Relaxed structures: LiZrPtGa

Films of LiZrPtGa with (110) faces were cut to different thicknesses. Each has the bulk's composition, and bare surfaces. The in-plane lattice was held at the bulk's, and all atoms relaxed.

LiZrPtGa (F-43m), relaxed in r2SCAN+rVV10:
{"group": "F-43m", "cell": {"a": 6.291}, "sites": [["Ga", "4d", 0.25, 0.25, 0.75], ["Li", "4a", 0, 0, 0], ["Pt", "4b", 0, 0, 0.5], ["Zr", "4c", 0.25, 0.25, 0.25]]}

The (110) surface of LiZrPtGa (F-43m), 4.4 Å film, relaxed in r2SCAN:
8
Lattice="6.3097 0 0 0 4.4617 0 0 0 15.2173" pbc="T T F"
Li 2.531 2.231 5.234
Ga 1.719 0 6.551
Pt 0.224 2.231 6.557
Zr 4.99 0 6.731
Zr 1.835 2.231 8.487
Pt 3.379 0 8.661
Ga 4.874 2.231 8.666
Li 5.686 0 9.983

The (110) surface of LiZrPtGa (F-43m), 4.4 Å film, relaxed in PBEsol:
8
Lattice="6.2715 0 0 0 4.4346 0 0 0 15.2173" pbc="T T F"
Li 2.599 2.217 5.313
Pt 0.196 2.217 6.536
Ga 1.666 0 6.587
Zr 4.946 0 6.736
Zr 1.81 2.217 8.481
Ga 4.802 2.217 8.63
Pt 3.332 0 8.682
Li 5.735 0 9.904

The (110) surface of LiZrPtGa (F-43m), 4.4 Å film, relaxed in r2SCAN+rVV10:
8
Lattice="6.2908 0 0 0 4.4483 0 0 0 15.2173" pbc="T T F"
Li 2.538 2.224 5.2
Ga 1.717 0 6.543
Pt 0.217 2.224 6.54
Zr 4.965 0 6.73
Zr 1.819 2.224 8.488
Pt 3.363 0 8.678
Ga 4.862 2.224 8.675
Li 5.683 0 10.017

The (110) surface of LiZrPtGa (F-43m), 6.7 Å film, relaxed in r2SCAN:
12
Lattice="6.3097 0 0 0 4.4617 0 0 0 17.4347" pbc="T T F"
Li 2.304 2.231 5.167
Ga 1.656 0 6.531
Zr 4.843 0 6.483
Pt 0.14 2.231 6.709
Li 0.179 0 8.717
Pt 3.47 0 8.717
Zr 1.955 2.231 8.717
Ga 4.903 2.231 8.717
Pt 0.14 2.231 10.726
Ga 1.656 0 10.904
Zr 4.843 0 10.952
Li 2.304 2.231 12.268

The (110) surface of LiZrPtGa (F-43m), 6.7 Å film, relaxed in PBEsol:
12
Lattice="6.2715 0 0 0 4.4346 0 0 0 17.4347" pbc="T T F"
Li 2.38 2.217 5.262
Zr 4.802 0 6.495
Ga 1.62 0 6.556
Pt 0.13 2.217 6.709
Li 0.15 0 8.717
Pt 3.432 0 8.717
Zr 1.918 2.217 8.717
Ga 4.858 2.217 8.717
Pt 0.13 2.217 10.726
Ga 1.62 0 10.879
Zr 4.802 0 10.939
Li 2.38 2.217 12.172

The (110) surface of LiZrPtGa (F-43m), 6.7 Å film, relaxed in r2SCAN+rVV10:
12
Lattice="6.2908 0 0 0 4.4483 0 0 0 17.4347" pbc="T T F"
Li 2.288 2.224 5.139
Ga 1.66 0 6.529
Zr 4.823 0 6.485
Pt 0.142 2.224 6.713
Li 0.182 0 8.717
Pt 3.457 0 8.717
Zr 1.952 2.224 8.717
Ga 4.892 2.224 8.717
Pt 0.142 2.224 10.722
Ga 1.66 0 10.906
Zr 4.823 0 10.95
Li 2.288 2.224 12.296

The (110) surface of LiZrPtGa (F-43m), 8.9 Å film, relaxed in r2SCAN:
16
Lattice="6.3097 0 0 0 4.4617 0 0 0 19.652" pbc="T T F"
Li 2.172 2.231 5.101
Ga 1.621 0 6.483
Zr 4.701 0 6.544
Pt 0.017 2.231 6.668
Zr 1.91 2.231 8.519
Li 0.149 0 8.731
Pt 3.456 0 8.845
Ga 4.903 2.231 8.779
Pt 0.301 2.231 10.807
Ga 1.748 0 10.873
Li 3.303 2.231 10.921
Zr 5.065 0 11.134
Pt 3.172 0 12.984
Zr 1.547 2.231 13.108
Ga 4.775 2.231 13.169
Li 5.327 0 14.551

The (110) surface of LiZrPtGa (F-43m), 8.9 Å film, relaxed in PBEsol:
16
Lattice="6.2715 0 0 0 4.4346 0 0 0 19.652" pbc="T T F"
Li 2.257 2.217 5.18
Ga 1.59 0 6.514
Zr 4.664 0 6.56
Pt 0.013 2.217 6.67
Zr 1.878 2.217 8.534
Li 0.132 0 8.743
Pt 3.418 0 8.846
Ga 4.862 2.217 8.78
Pt 0.282 2.217 10.806
Ga 1.726 0 10.872
Li 3.268 2.217 10.909
Zr 5.014 0 11.118
Pt 3.148 0 12.982
Zr 1.528 2.217 13.092
Ga 4.726 2.217 13.138
Li 5.393 0 14.472

The (110) surface of LiZrPtGa (F-43m), 8.9 Å film, relaxed in r2SCAN+rVV10:
16
Lattice="6.2908 0 0 0 4.4483 0 0 0 19.652" pbc="T T F"
Li 2.162 2.224 5.086
Ga 1.609 0 6.492
Zr 4.686 0 6.542
Pt 0.02 2.224 6.673
Zr 1.907 2.224 8.524
Li 0.147 0 8.73
Pt 3.449 0 8.846
Ga 4.892 2.224 8.784
Pt 0.304 2.224 10.806
Ga 1.747 0 10.868
Li 3.292 2.224 10.922
Zr 5.053 0 11.128
Pt 3.165 0 12.979
Zr 1.54 2.224 13.11
Ga 4.755 2.224 13.16
Li 5.308 0 14.566

The (110) surface of LiZrPtGa (F-43m), 11.1 Å film, relaxed in r2SCAN:
20
Lattice="6.3097 0 0 0 4.4617 0 0 0 21.8694" pbc="T T F"
Li 2.18 2.231 5.122
Ga 1.559 0 6.491
Zr 4.697 0 6.493
Pt 6.302 2.231 6.666
Zr 1.817 2.231 8.58
Li 0.149 0 8.709
Pt 3.358 0 8.744
Ga 4.86 2.231 8.778
Ga 1.725 0 10.935
Zr 4.927 0 10.935
Pt 0.216 2.231 10.935
Li 3.229 2.231 10.935
Pt 3.358 0 13.125
Ga 4.86 2.231 13.092
Li 0.149 0 13.161
Zr 1.817 2.231 13.289
Pt 6.302 2.231 15.203
Ga 1.559 0 15.378
Zr 4.697 0 15.377
Li 2.18 2.231 16.747

The (110) surface of LiZrPtGa (F-43m), 11.1 Å film, relaxed in PBEsol:
20
Lattice="6.2715 0 0 0 4.4346 0 0 0 21.8694" pbc="T T F"
Li 2.258 2.217 5.207
Ga 1.532 0 6.524
Zr 4.659 0 6.521
Pt 6.261 2.217 6.677
Zr 1.791 2.217 8.599
Li 0.135 0 8.727
Pt 3.325 0 8.759
Ga 4.825 2.217 8.789
Ga 1.707 0 10.935
Zr 4.887 0 10.935
Pt 0.206 2.217 10.935
Li 3.208 2.217 10.935
Li 0.135 0 13.143
Pt 3.325 0 13.111
Ga 4.825 2.217 13.081
Zr 1.791 2.217 13.27
Pt 6.261 2.217 15.192
Ga 1.532 0 15.345
Zr 4.659 0 15.349
Li 2.258 2.217 16.662

The (110) surface of LiZrPtGa (F-43m), 11.1 Å film, relaxed in r2SCAN+rVV10:
20
Lattice="6.2908 0 0 0 4.4483 0 0 0 21.8694" pbc="T T F"
Li 2.167 2.224 5.109
Ga 1.552 0 6.506
Zr 4.682 0 6.495
Pt 6.286 2.224 6.675
Zr 1.812 2.224 8.589
Li 0.145 0 8.713
Pt 3.35 0 8.749
Ga 4.847 2.224 8.784
Ga 1.723 0 10.935
Zr 4.914 0 10.935
Pt 0.219 2.224 10.935
Li 3.223 2.224 10.935
Pt 3.35 0 13.12
Ga 4.847 2.224 13.086
Li 0.145 0 13.156
Zr 1.812 2.224 13.281
Pt 6.286 2.224 15.194
Ga 1.552 0 15.363
Zr 4.682 0 15.374
Li 2.167 2.224 16.76
